Relaxed structures: InGaAs2

The outermost plane of As on both faces of a (110) film of InGaAs2 was replaced by P or Sb. The film has 16 atoms in its cell. They relaxed, at the in-plane lattice that an earlier step gave it.

A (110) film of InGaAs2, about 8 Å thick, relaxed in PBEsol:
16
Lattice="7.1703 0 0 -2.3423 6.7769 0 0 0 19.4495" pbc="T T F"
As 1.298 4.336 6.254
As 5.946 0.707 6.422
In -0.927 3.235 7.081
Ga 1.447 6.589 7.129
Ga 7.028 0.089 8.543
As 2.217 0.856 8.648
In 2.305 3.496 8.556
As 4.754 4.412 8.865
As 5.925 1.023 10.585
As 1.046 4.244 10.801
In 3.476 0.107 10.894
Ga 5.857 3.477 10.906
Ga 2.618 3.201 12.32
In -2.098 6.623 12.369
As 4.775 4.095 13.028
As 2.469 0.948 13.196

A (110) film of InGaAs2, about 8 Å thick, with P for the outermost As, relaxed in PBEsol:
16
Lattice="7.1703 0 0 -2.3423 6.7769 0 0 0 19.9459" pbc="T T F"
P 1.277 4.354 6.657
P 5.911 0.73 6.802
In -0.894 3.211 7.361
Ga 1.485 6.566 7.401
Ga 7.019 0.091 8.782
In 2.304 3.497 8.83
As 2.211 0.858 8.862
As 4.755 4.413 9.104
As 5.926 1.024 10.842
In 3.476 0.109 11.116
As 1.04 4.246 11.084
Ga 5.848 3.479 11.164
Ga 2.656 3.177 12.545
In -2.065 6.599 12.585
P 4.74 4.118 13.144
P 2.448 0.966 13.289

A (110) film of InGaAs2, about 8 Å thick, with Sb for the outermost As, relaxed in PBEsol:
16
Lattice="7.1703 0 0 -2.3423 6.7769 0 0 0 19.9459" pbc="T T F"
Sb 1.311 4.306 6.207
Sb 6.01 0.673 6.446
In -1.007 3.295 7.285
Ga 1.38 6.626 7.336
In 2.313 3.485 8.738
Ga 7.067 0.078 8.8
As 2.242 0.848 8.963
As 4.751 4.41 9.147
As 5.922 1.021 10.799
As 1.071 4.236 10.983
Ga 5.896 3.466 11.146
In 3.484 0.096 11.207
Ga 2.551 3.237 12.61
In -2.178 6.684 12.661
Sb 4.839 4.061 13.5
Sb 2.483 0.917 13.739
